Crystal record: C12H4I4Se2S4 (P-1)

C12H4I4Se2S4 was derived from C12H4I4O2S4 (P-1) by replacing O by Se.

Method
We optimised the atoms and lattice with plane-wave r2SCAN+D3(BJ) in our DFT code, keeping the symmetry. For comparison we relaxed it with the hybrid HSE06+D3(BJ) (our DFT code).

Computing times, on virtual CPUs of a shared AMD EPYC server
Method | k-points | One run
r2SCAN+D3(BJ) (our DFT code) | 3×3×3 | 2 min on 1 CPU
r2SCAN+D3(BJ)-ATM (our DFT code) | 3×3×3 | 58 s on 1 CPU
HSE06+D3(BJ) (our DFT code) | 3×3×3 | 2.5 min on 4 CPUs
One run is the wall time to compute the 26-atom cell from scratch, at fixed geometry with those k-points, plus any analysis of its bands, orbitals and charges, which differs between methods. Semilocal runs correct the energies, forces and stresses of HSE06+D3(BJ) (our DFT code) for a coarse k-mesh, and a single run's time leaves them out.

An atom moved by 1.7 Å as the cell relaxed, so its bonds may not be those that it was built with. The cell's proportions changed by 53% as it relaxed. Spin-orbit coupling is left out of the properties listed below, though the crystal holds I. The formation energy's elemental references include diamond-cubic C, the I2 molecule and the S8 molecule. HSE06+D3(BJ) (our DFT code): In tests on layered crystals, this functional made a layer's own lattice about 1% too small, and put the layers about 3% too close. The HSE06+D3(BJ) k-mesh is coarse, which can put its gap about 0.1 eV off.

Structure
Triclinic, P-1 (No. 2), with a = 7.426 Å, b = 8.375 Å, c = 8.898 Å, α = 66.8°, β = 68.6°, γ = 69.7°
H 2i (0.678, 0.292, 0.006), 2i (0.107, 0.974, 0.107)
C 2i (0.648, 0.380, 0.410), 2i (0.391, 0.431, 0.665), 2i (0.530, 0.316, 0.577), 2i (0.038, 0.560, 0.422), 2i (0.226, 0.696, 0.121), 2i (0.111, 0.835, 0.180)
Se 2i (0.862, 0.225, 0.305)
S 2i (0.037, 0.212, 0.616), 2i (0.209, 0.487, 0.257)
I 2i (0.237, 0.334, 0.921), 2i (0.570, 0.036, 0.689)

Stability
At 0 K, rVV10 in our DFT code finds no imaginary vibration at the zone centre. In r2SCAN+D3(BJ) it is unstable against its elements.

Properties
Property | Method and value
Band gap (eV) | r2SCAN+D3(BJ) gives 0.00, HSE06+D3(BJ) gives 0.24
Formation energy (eV/atom) | r2SCAN+D3(BJ) gives 0.213, HSE06+D3(BJ) gives 0.237
Volume per atom (Å³) | r2SCAN+D3(BJ) gives 17.68, HSE06+D3(BJ) gives 17.00

It has no band gap in r2SCAN+D3(BJ). VdW-DF2 in the program VASP disagrees on the volume per atom, giving 19.86 Å³. The machine-learned potential MACE-MPA-0+D3(BJ) has no result, as it relaxes the crystal to another structure.